Relaxed structures: Li2MnCoAs2

The amount of Sn in Li2MnCoAs2 was varied, by putting it in place of one As atom in cells of 24 and 12 atoms. In each cell the atoms and the lattice relaxed.

Sn substituting for As in Li2MnCoAs2 (P-4m2), 12.5% Sn, spin-polarized, relaxed in PBE (VASP) (doubtful):
24
Lattice="0 7.6232 0 -7.6588 0 0 3.8294 3.8116 6.3292" pbc="T T T"
Co -5.744 1.905 0.015
Mn -7.623 3.812 0.038
Mn -3.866 3.812 0.038
Co -5.744 5.718 0.015
Mn -3.818 7.623 0.008
Mn -0.011 7.623 0.008
Co -1.915 1.862 0.053
Co -1.915 5.761 0.053
As -3.83 1.9 1.486
As 0.001 1.9 1.486
As -3.83 5.723 1.486
As 0.001 5.723 1.486
Li -5.744 7.623 1.95
Li -1.915 3.812 2.099
Li -1.915 7.623 2.147
Li -5.744 3.812 2.152
Li -3.748 5.665 4.203
Li -0.082 5.665 4.203
Li -3.748 9.582 4.203
Li -0.082 9.582 4.203
Sn 1.915 7.623 4.671
As -1.915 3.812 4.884
As 1.915 3.812 4.869
As -1.915 7.623 4.874

Sn substituting for As in Li2MnCoAs2 (P-4m2), 25% Sn, spin-polarized, relaxed in PBE (VASP) (doubtful):
12
Lattice="-3.8726 3.8444 0 -3.8726 -3.8444 0 3.8726 0 6.3861" pbc="T T T"
Mn -7.714 0 0.046
Mn -3.903 0 0.046
Co -1.936 -1.961 0.065
Co -1.936 1.961 0.065
As -3.873 -1.922 1.487
As -3.873 1.922 1.487
Li -5.809 0 2.02
Li -1.936 0 2.137
Li 0 -1.922 4.234
Li 0 1.922 4.234
Sn 1.936 0 4.759
As -1.936 0 4.963
